Relaxed structures: ScGaN2

One point defect at a time was put into ScGaN2: N vacancy; Sc vacancy; Ga-on-Sc antisite. The perfect cell has 28 atoms. Its lattice was held, and the atoms relaxed.

A neutral N vacancy in ScGaN2 (R-3m), 28-atom cell, relaxed in PBE (VASP):
{"group": "R3", "cell": {"a": 8.313, "c": 14.95}, "sites": [["Ga", "3a", 0, 0, 0.9985], ["Ga", "9b", 0.0486, 0.2427, 0.6653], ["Ga", "9b", 0.1427, 0.713, 0.0003], ["N", "3a", 0, 0, 0.254], ["N", "9b", 0.0464, 0.2365, 0.9195], ["N", "9b", 0.0491, 0.2396, 0.4131], ["N", "9b", 0.1417, 0.7139, 0.7469], ["N", "9b", 0.1441, 0.713, 0.2542], ["Sc", "3a", 0, 0, 0.4991], ["Sc", "9b", 0.0451, 0.2371, 0.1667], ["Sc", "9b", 0.136, 0.7153, 0.5011]]}

A neutral Sc vacancy in ScGaN2 (R-3m), 28-atom cell, spin-polarized, relaxed in PBE (VASP):
{"group": "R-3", "cell": {"a": 8.313, "c": 14.95}, "sites": [["Ga", "3a", 0, 0, 0], ["Ga", "18f", 0.047, 0.2301, 0.6613], ["N", "6c", 0, 0, 0.2527], ["N", "18f", 0.0434, 0.2346, 0.9177], ["N", "18f", 0.0494, 0.2491, 0.4081], ["Sc", "18f", 0.0516, 0.2452, 0.1669]]}

A neutral Ga-on-Sc antisite in ScGaN2 (R-3m), 28-atom cell, relaxed in PBE (VASP):
{"group": "R-3", "cell": {"a": 8.313, "c": 14.95}, "sites": [["Ga", "3a", 0, 0, 0], ["Ga", "3b", 0, 0, 0.5], ["Ga", "18f", 0.0512, 0.235, 0.6651], ["N", "6c", 0, 0, 0.2509], ["N", "18f", 0.0472, 0.2307, 0.4136], ["N", "18f", 0.0482, 0.2388, 0.9196], ["Sc", "18f", 0.0495, 0.2406, 0.1665]]}
